Relaxed structures: MnVP2O8F2

One point defect at a time was put into MnVP2O8F2: F vacancy; P vacancy; Mn-on-P antisite. The perfect cell has 28 atoms. Its lattice was held, and the atoms relaxed.

MnVP2O8F2 (P-1), spin-polarized, relaxed in r2SCAN:
{"group": "P-1", "cell": {"a": 5.045, "b": 5.078, "c": 7.225, "alpha": 109.29, "beta": 106.13, "gamma": 93.17}, "sites": [["F", "2i", 0.3818, 0.1923, 0.2614], ["Mn", "1a", 0, 0, 0], ["O", "2i", 0.1461, 0.139, 0.8293], ["O", "2i", 0.1559, 0.666, 0.9155], ["O", "2i", 0.2369, 0.6833, 0.3787], ["O", "2i", 0.2437, 0.3598, 0.5938], ["P", "2i", 0.0775, 0.3744, 0.7473], ["V", "1h", 0.5, 0.5, 0.5]]}

MnVP2O8F2 (P-1), spin-polarized, relaxed in PBEsol:
{"group": "P-1", "cell": {"a": 5.068, "b": 5.081, "c": 7.227, "alpha": 109.08, "beta": 106.27, "gamma": 93.53}, "sites": [["F", "2i", 0.3764, 0.1897, 0.2631], ["Mn", "1a", 0, 0, 0], ["O", "2i", 0.1481, 0.1427, 0.8337], ["O", "2i", 0.1563, 0.6717, 0.9186], ["O", "2i", 0.2367, 0.6823, 0.3781], ["O", "2i", 0.2471, 0.3649, 0.5985], ["P", "2i", 0.0773, 0.3781, 0.7497], ["V", "1h", 0.5, 0.5, 0.5]]}

MnVP2O8F2 (P-1), spin-polarized, relaxed in r2SCAN+rVV10:
{"group": "P-1", "cell": {"a": 5.014, "b": 5.044, "c": 7.17, "alpha": 109.86, "beta": 106.01, "gamma": 93.1}, "sites": [["F", "2i", 0.3854, 0.1916, 0.2559], ["Mn", "1a", 0, 0, 0], ["O", "2i", 0.1475, 0.1305, 0.8247], ["O", "2i", 0.1579, 0.6629, 0.9182], ["O", "2i", 0.2354, 0.3558, 0.5865], ["O", "2i", 0.2424, 0.6889, 0.3776], ["P", "2i", 0.0753, 0.3691, 0.7454], ["V", "1h", 0.5, 0.5, 0.5]]}

A neutral F vacancy in MnVP2O8F2 (P-1), 28-atom cell, spin-polarized, relaxed in r2SCAN:
27
Lattice="4.7237 5.108 -0.0444 2.2998 -2.5987 -6.4579 -5.366 5.0274 -0.0309" pbc="T T T"
Mn 2.07 2.487 -6.42
O 1.088 -1.15 -6.042
O 0.933 3.923 -5.899
O 1.045 1.293 -5.359
O 0.63 6.406 -5.387
P 1.223 -0.148 -4.903
F 3.406 2.786 -4.823
P 0.92 5.015 -4.837
O 2.662 -0.309 -4.305
O 2.257 5.043 -4.074
O 0.179 -0.415 -3.814
O -0.223 4.692 -3.83
V 3.377 3.757 -3.29
V -1.688 3.933 -3.026
O 1.881 2.768 -2.729
O -3.128 2.893 -2.588
O -0.616 2.558 -2.49
O -0.865 7.553 -2.456
P 0.755 2.532 -1.72
F 3.309 4.728 -1.743
P 0.448 7.619 -1.659
F -1.776 4.936 -1.625
O 0.939 1.138 -1.135
O 0.756 6.244 -1.09
O 0.746 3.617 -0.656
O 0.381 8.699 -0.58
Mn 4.568 5.091 -0.157

A neutral F vacancy in MnVP2O8F2 (P-1), 28-atom cell, spin-polarized, relaxed in PBEsol:
27
Lattice="4.7303 5.0947 -0.0489 2.3302 -2.6114 -6.4643 -5.4064 5.0449 -0.0172" pbc="T T T"
Mn 2.081 2.476 -6.424
O 1.119 -1.18 -6.051
O 0.942 3.896 -5.919
O 1.053 1.284 -5.379
O 0.629 6.393 -5.406
P 1.239 -0.163 -4.912
F 3.397 2.759 -4.821
P 0.922 4.994 -4.849
O 2.676 -0.31 -4.293
O 2.263 5.025 -4.08
O -0.238 4.673 -3.855
O 4.9 4.67 -3.884
V 3.382 3.744 -3.293
V -1.702 3.933 -3.026
O 1.889 2.778 -2.706
O -3.143 2.903 -2.569
O -0.627 2.564 -2.47
O -0.894 7.564 -2.451
F 3.333 4.733 -1.754
P 0.747 2.542 -1.7
F -1.762 4.943 -1.626
P 0.423 7.628 -1.648
O 0.945 1.141 -1.112
O 0.735 6.246 -1.072
O 0.742 3.634 -0.629
O 0.356 8.717 -0.566
Mn 4.577 5.074 -0.166

A neutral F vacancy in MnVP2O8F2 (P-1), 28-atom cell, spin-polarized, relaxed in r2SCAN+rVV10:
27
Lattice="4.6975 5.0766 -0.0606 2.274 -2.5494 -6.3726 -5.3301 4.9906 -0.0628" pbc="T T T"
Mn 1.944 2.519 -6.367
O 1.04 -1.077 -6.047
O 0.829 3.948 -5.783
O 0.674 6.457 -5.321
O 0.989 1.327 -5.232
P 1.211 -0.128 -4.873
F 3.39 2.733 -4.788
P 0.906 5.064 -4.739
O 2.658 -0.334 -4.315
O 2.329 5.009 -4.096
O 4.894 4.612 -3.815
O -0.133 4.873 -3.632
V 3.37 3.729 -3.277
V -1.663 3.87 -3.075
O 1.889 2.809 -2.735
O 1.553 7.848 -2.698
O -0.57 2.497 -2.616
O -0.904 7.543 -2.415
P 0.734 2.517 -1.747
F 3.283 4.747 -1.748
P 0.466 7.568 -1.665
F -1.783 4.82 -1.57
O 0.966 1.129 -1.182
O 0.712 6.202 -1.051
O 0.668 3.587 -0.681
O 0.418 8.663 -0.6
Mn 4.566 5.075 -0.185

A neutral P vacancy in MnVP2O8F2 (P-1), 28-atom cell, spin-polarized, relaxed in r2SCAN (doubtful):
27
Lattice="4.7237 5.108 -0.0444 2.2998 -2.5987 -6.4579 -5.366 5.0274 -0.0309" pbc="T T T"
Mn -2.915 2.398 -6.41
O 0.958 3.949 -6.044
O 1.278 -1.135 -5.837
O 0.682 6.389 -5.471
O 1.009 1.38 -5.409
F 3.129 2.845 -5.236
F -1.817 2.814 -4.97
P 1.239 -0.033 -4.797
P 0.923 4.995 -4.837
O 2.272 4.991 -4.149
O 2.54 0.02 -3.959
O -0.23 4.663 -3.944
O 0.051 -0.227 -3.841
V -1.863 3.682 -3.135
V 3.473 3.82 -3.098
O 4.317 2.514 -3.006
O -3.083 2.789 -2.757
O 1.895 3.01 -2.513
O -0.561 2.517 -2.438
P 0.74 2.556 -1.62
F -1.673 4.678 -1.51
F 3.66 4.713 -1.476
O 0.529 5.771 -1.253
O 1.059 1.154 -1.08
O 0.618 3.505 -0.426
O 0.472 8.824 -0.419
Mn -0.338 5.151 -0.069

A neutral P vacancy in MnVP2O8F2 (P-1), 28-atom cell, spin-polarized, relaxed in PBEsol:
27
Lattice="4.7303 5.0947 -0.0489 2.3302 -2.6114 -6.4643 -5.4064 5.0449 -0.0172" pbc="T T T"
Mn -2.875 2.37 -6.415
O 0.974 3.941 -6.032
O 1.35 -1.191 -5.864
O 0.977 1.34 -5.453
O 0.69 6.419 -5.471
F 3.113 2.814 -5.17
F -1.807 2.833 -4.978
P 1.257 -0.06 -4.836
P 0.925 5.003 -4.832
O 2.273 4.997 -4.13
O 2.556 0.024 -3.983
O -0.261 4.691 -3.966
O 0.059 -0.306 -3.887
V -1.88 3.728 -3.124
V 3.486 3.779 -3.109
O 4.313 2.46 -2.97
O -3.101 2.812 -2.773
O 1.895 3.019 -2.491
O -0.577 2.543 -2.449
P 0.716 2.579 -1.612
F -1.703 4.697 -1.525
F 3.708 4.673 -1.501
O 0.52 5.778 -1.2
O 1.03 1.153 -1.085
O 0.59 3.498 -0.393
O 0.45 8.863 -0.371
Mn -0.337 5.171 -0.05

A neutral P vacancy in MnVP2O8F2 (P-1), 28-atom cell, spin-polarized, relaxed in r2SCAN+rVV10 (doubtful):
27
Lattice="4.6975 5.0766 -0.0606 2.274 -2.5494 -6.3726 -5.3301 4.9906 -0.0628" pbc="T T T"
Mn -2.926 2.388 -6.387
O 0.938 3.979 -5.986
O 1.268 -1.084 -5.814
O 0.633 6.411 -5.422
O 0.981 1.416 -5.34
F 3.112 2.867 -5.131
F -1.81 2.815 -4.939
P 1.233 0.001 -4.754
P 0.916 5.028 -4.776
O 2.268 5.048 -4.108
O 2.542 0.06 -3.929
O -0.219 4.67 -3.869
O 0.063 -0.25 -3.791
V -1.862 3.666 -3.135
V 3.454 3.74 -3.127
O 4.308 2.449 -2.94
O -3.112 2.824 -2.729
O 1.857 2.97 -2.567
O -0.594 2.48 -2.426
P 0.727 2.523 -1.638
F -1.635 4.684 -1.496
F 3.613 4.653 -1.49
O 0.594 5.782 -1.229
O 1.059 1.12 -1.106
O 0.634 3.489 -0.454
O 0.451 8.716 -0.448
Mn -0.336 5.132 -0.093

A neutral Mn-on-P antisite in MnVP2O8F2 (P-1), 28-atom cell, spin-polarized, relaxed in r2SCAN:
28
Lattice="4.7237 5.108 -0.0444 2.2998 -2.5987 -6.4579 -5.366 5.0274 -0.0309" pbc="T T T"
Mn 1.926 2.419 -6.464
Mn 2.286 -2.558 -6.449
O 0.964 3.986 -5.977
O 1.213 -1.096 -5.916
O 0.65 6.428 -5.418
O 0.865 1.337 -5.339
F -1.66 2.865 -4.906
P 0.923 5.034 -4.872
P 1.19 -0.051 -4.811
F 3.298 2.805 -4.802
O 2.544 -0.003 -4.06
O 2.254 5.042 -4.08
O -0.204 4.728 -3.867
O 4.823 4.684 -3.825
V -1.693 3.769 -3.32
V 3.337 3.767 -3.251
O -3.083 2.803 -2.806
O 1.861 2.881 -2.659
O -0.581 2.511 -2.502
O -0.99 7.533 -2.492
P 0.719 2.516 -1.677
F -1.661 4.725 -1.748
F 3.382 4.749 -1.7
Mn 0.485 7.548 -1.659
O 1.008 1.118 -1.158
O 0.809 6.053 -1.064
O 0.666 3.534 -0.55
O 0.495 8.719 -0.514

A neutral Mn-on-P antisite in MnVP2O8F2 (P-1), 28-atom cell, spin-polarized, relaxed in PBEsol:
28
Lattice="4.7303 5.0947 -0.0489 2.3302 -2.6114 -6.4643 -5.4064 5.0449 -0.0172" pbc="T T T"
Mn 2.318 -2.571 -6.456
Mn 1.939 2.411 -6.472
O 0.966 3.956 -5.987
O 1.244 -1.125 -5.94
O 0.881 1.322 -5.373
O 0.649 6.415 -5.44
F -1.703 2.853 -4.896
P 0.927 5.016 -4.879
P 1.211 -0.07 -4.828
F 3.286 2.77 -4.795
O 2.559 -0.02 -4.063
O 2.26 5.031 -4.084
O -0.215 4.723 -3.881
O 4.827 4.66 -3.865
V -1.703 3.775 -3.311
V 3.342 3.754 -3.259
O -3.094 2.819 -2.747
O 1.874 2.878 -2.635
O -0.586 2.511 -2.501
O -0.99 7.549 -2.488
P 0.711 2.523 -1.666
F 3.419 4.739 -1.704
F -1.648 4.75 -1.746
Mn 0.461 7.561 -1.644
O 1.009 1.121 -1.132
O 0.783 6.07 -1.026
O 0.654 3.552 -0.535
O 0.446 8.739 -0.503

A neutral Mn-on-P antisite in MnVP2O8F2 (P-1), 28-atom cell, spin-polarized, relaxed in r2SCAN+rVV10:
28
Lattice="4.6975 5.0766 -0.0606 2.274 -2.5494 -6.3726 -5.3301 4.9906 -0.0628" pbc="T T T"
Mn 2.262 -2.51 -6.363
Mn 1.908 2.434 -6.404
O 1.189 -1.041 -5.86
O 0.948 4.008 -5.947
O 0.624 6.439 -5.361
O 0.837 1.383 -5.26
F -1.631 2.884 -4.903
F 3.302 2.823 -4.797
P 0.916 5.044 -4.828
P 1.179 -0.005 -4.745
O 2.259 5.056 -4.057
O 2.542 0.049 -4.012
O -0.187 4.719 -3.804
O 4.809 4.681 -3.758
V -1.689 3.758 -3.302
V 3.315 3.758 -3.231
O -3.091 2.795 -2.834
O 1.826 2.868 -2.686
O -0.606 2.478 -2.482
O -1.004 7.464 -2.505
P 0.71 2.485 -1.682
F -1.677 4.694 -1.719
F 3.335 4.713 -1.663
Mn 0.477 7.483 -1.685
O 1.016 1.086 -1.178
O 0.824 5.986 -1.113
O 0.675 3.492 -0.544
O 0.505 8.644 -0.53
